Relaxed structures: NbVMn2

The amount of Mg in NbVMn2 was varied, by putting it in place of one Mn atom in cells of 32, 16 and 8 atoms. In each cell the atoms and the lattice relaxed.

NbVMn2 (P4/mmm), relaxed in r2SCAN (our DFT code):
{"group": "P4/mmm", "cell": {"a": 2.957, "c": 5.924}, "sites": [["Mn", "2h", 0.5, 0.5, 0.2636], ["Nb", "1a", 0, 0, 0], ["V", "1b", 0, 0, 0.5]]}

NbVMn2 (P4/mmm), relaxed in AM05 (VASP):
{"group": "P4/mmm", "cell": {"a": 2.933, "c": 5.898}, "sites": [["Mn", "2h", 0.5, 0.5, 0.2658], ["Nb", "1a", 0, 0, 0], ["V", "1b", 0, 0, 0.5]]}

NbVMn2 (P4/mmm), relaxed in revTPSS (VASP):
{"group": "P4/mmm", "cell": {"a": 2.946, "c": 5.917}, "sites": [["Mn", "2h", 0.5, 0.5, 0.2658], ["Nb", "1a", 0, 0, 0], ["V", "1b", 0, 0, 0.5]]}

NbVMn2 (P4/mmm), relaxed in TM (VASP):
{"group": "P4/mmm", "cell": {"a": 2.952, "c": 5.927}, "sites": [["Mn", "2h", 0.5, 0.5, 0.2593], ["Nb", "1a", 0, 0, 0], ["V", "1b", 0, 0, 0.5]]}

NbVMn2 (P4/mmm), relaxed in HSE06 (our DFT code):
{"group": "P4/mmm", "cell": {"a": 2.95, "c": 5.895}, "sites": [["Mn", "2h", 0.5, 0.5, 0.2627], ["Nb", "1a", 0, 0, 0], ["V", "1b", 0, 0, 0.5]]}

NbVMn2 (P4/mmm), relaxed in LDA (SIESTA):
{"group": "P4/mmm", "cell": {"a": 2.911, "c": 5.862}, "sites": [["Mn", "2h", 0.5, 0.5, 0.2663], ["Nb", "1a", 0, 0, 0], ["V", "1b", 0, 0, 0.5]]}

Mg substituting for Mn in NbVMn2 (P4/mmm), 6.25% Mg, relaxed in r2SCAN (our DFT code):
{"group": "I4mm", "cell": {"a": 8.401, "c": 11.918}, "sites": [["Mg", "2a", 0, 0, 0.1401], ["Mn", "2a", 0, 0, 0.3686], ["Mn", "2a", 0, 0, 0.6313], ["Mn", "2a", 0, 0, 0.8671], ["Mn", "4b", 0, 0.5, 0.1312], ["Mn", "4b", 0, 0.5, 0.3681], ["Mn", "8c", 0.2493, 0.2493, 0.8679], ["Mn", "8c", 0.2497, 0.2497, 0.131], ["Nb", "8d", 0, 0.2485, 0.5009], ["Nb", "8d", 0, 0.253, 0.9968], ["V", "8d", 0, 0.2465, 0.7485], ["V", "8d", 0, 0.2618, 0.2535]]}

Mg substituting for Mn in NbVMn2 (P4/mmm), 6.25% Mg, relaxed in PBEsol (our DFT code):
{"group": "I4mm", "cell": {"a": 8.337, "c": 11.848}, "sites": [["Mg", "2a", 0, 0, 0.14], ["Mn", "2a", 0, 0, 0.3685], ["Mn", "2a", 0, 0, 0.632], ["Mn", "2a", 0, 0, 0.8668], ["Mn", "4b", 0, 0.5, 0.1318], ["Mn", "4b", 0, 0.5, 0.3677], ["Mn", "8c", 0.2493, 0.2493, 0.8675], ["Mn", "8c", 0.2497, 0.2497, 0.1313], ["Nb", "8d", 0, 0.2483, 0.501], ["Nb", "8d", 0, 0.2534, 0.9966], ["V", "8d", 0, 0.2463, 0.7484], ["V", "8d", 0, 0.262, 0.2536]]}

Mg substituting for Mn in NbVMn2 (P4/mmm), 6.25% Mg, relaxed in HSE06 (our DFT code):
{"group": "I4mm", "cell": {"a": 8.38, "c": 11.866}, "sites": [["Mg", "2a", 0, 0, 0.1401], ["Mn", "2a", 0, 0, 0.3685], ["Mn", "2a", 0, 0, 0.631], ["Mn", "2a", 0, 0, 0.8674], ["Mn", "4b", 0, 0.5, 0.1308], ["Mn", "4b", 0, 0.5, 0.3684], ["Mn", "8c", 0.2494, 0.2494, 0.8683], ["Mn", "8c", 0.2497, 0.2497, 0.1308], ["Nb", "8d", 0, 0.2485, 0.5007], ["Nb", "8d", 0, 0.253, 0.9969], ["V", "8d", 0, 0.2466, 0.7484], ["V", "8d", 0, 0.262, 0.2536]]}

Mg substituting for Mn in NbVMn2 (P4/mmm), 12.5% Mg, relaxed in r2SCAN (our DFT code):
{"group": "I4mm", "cell": {"a": 5.967, "c": 12.002}, "sites": [["Mg", "2a", 0, 0, 0.3884], ["Mn", "2a", 0, 0, 0.1172], ["Mn", "2a", 0, 0, 0.6177], ["Mn", "2a", 0, 0, 0.8809], ["Mn", "4b", 0, 0.5, 0.1178], ["Mn", "4b", 0, 0.5, 0.3807], ["Nb", "8c", 0.2468, 0.2468, 0.7474], ["V", "8c", 0.241, 0.241, 0.0023]]}

Mg substituting for Mn in NbVMn2 (P4/mmm), 12.5% Mg, relaxed in PBEsol (our DFT code):
{"group": "I4mm", "cell": {"a": 5.918, "c": 11.947}, "sites": [["Mg", "2a", 0, 0, 0.3884], ["Mn", "2a", 0, 0, 0.1167], ["Mn", "2a", 0, 0, 0.6177], ["Mn", "2a", 0, 0, 0.8823], ["Mn", "4b", 0, 0.5, 0.1172], ["Mn", "4b", 0, 0.5, 0.3812], ["Nb", "8c", 0.2466, 0.2466, 0.7471], ["V", "8c", 0.2408, 0.2408, 0.0024]]}

Mg substituting for Mn in NbVMn2 (P4/mmm), 12.5% Mg, relaxed in HSE06 (our DFT code):
{"group": "I4mm", "cell": {"a": 5.956, "c": 11.933}, "sites": [["Mg", "2a", 0, 0, 0.3884], ["Mn", "2a", 0, 0, 0.1178], ["Mn", "2a", 0, 0, 0.6177], ["Mn", "2a", 0, 0, 0.8801], ["Mn", "4b", 0, 0.5, 0.1181], ["Mn", "4b", 0, 0.5, 0.3805], ["Nb", "8c", 0.2466, 0.2466, 0.7474], ["V", "8c", 0.2406, 0.2406, 0.0023]]}

Mg substituting for Mn in NbVMn2 (P4/mmm), 25% Mg, relaxed in r2SCAN (our DFT code):
8
Lattice="-2.9832 2.9832 0 -2.9832 -2.9832 0 2.9832 0 6.1988" pbc="T T T"
Mn -1.492 1.492 1.612
Mg -1.492 -1.492 1.679
V -2.983 0 3.206
V 0 0 3.206
Mn -1.492 -1.492 4.497
Mn -1.492 1.492 4.561
Nb -2.983 0 6.117
Nb 0 0 6.117

Mg substituting for Mn in NbVMn2 (P4/mmm), 25% Mg, relaxed in PBEsol (our DFT code):
8
Lattice="-2.9547 2.9547 0 -2.9547 -2.9547 0 2.9547 0 6.1892" pbc="T T T"
Mn -1.477 1.477 1.624
Mg -1.477 -1.477 1.677
V -2.955 0 3.205
V 0 0 3.205
Mn -1.477 -1.477 4.484
Mn -1.477 1.477 4.549
Nb -2.955 0 6.101
Nb 0 0 6.101

Mg substituting for Mn in NbVMn2 (P4/mmm), 25% Mg, relaxed in AM05 (VASP):
8
Lattice="-2.9554 2.9554 0 -2.9554 -2.9554 0 2.9554 0 6.1973" pbc="T T T"
Mn -1.478 1.478 1.633
Mg -1.478 -1.478 1.68
V -2.955 0 3.21
V 0 0 3.21
Mn -1.478 -1.478 4.486
Mn -1.478 1.478 4.55
Nb -2.955 0 6.109
Nb 0 0 6.109

Mg substituting for Mn in NbVMn2 (P4/mmm), 25% Mg, relaxed in revTPSS (VASP):
8
Lattice="-2.9685 2.9685 0 -2.9685 -2.9685 0 2.9685 0 6.204" pbc="T T T"
Mn -1.484 1.484 1.637
Mg -1.484 -1.484 1.681
V -2.968 0 3.208
V 0 0 3.208
Mn -1.484 -1.484 4.496
Mn -1.484 1.484 4.551
Nb -2.968 0 6.119
Nb 0 0 6.119

Mg substituting for Mn in NbVMn2 (P4/mmm), 25% Mg, relaxed in HSE06 (our DFT code):
8
Lattice="-2.9759 2.9759 0 -2.9759 -2.9759 0 2.9759 0 6.1707" pbc="T T T"
Mn -1.488 1.488 1.602
Mg -1.488 -1.488 1.667
V -2.976 0 3.194
V 0 0 3.194
Mn -1.488 -1.488 4.488
Mn -1.488 1.488 4.538
Nb -2.976 0 6.085
Nb 0 0 6.085

Mg substituting for Mn in NbVMn2 (P4/mmm), 25% Mg, relaxed in LDA (SIESTA):
8
Lattice="-2.9268 2.9268 0 -2.9268 -2.9268 0 2.9268 0 6.1723" pbc="T T T"
Mn -1.463 1.463 1.639
Mg -1.463 -1.463 1.677
V -2.927 0 3.196
V 0 0 3.196
Mn -1.463 -1.463 4.457
Mn -1.463 1.463 4.526
Nb -2.927 0 6.085
Nb 0 0 6.085
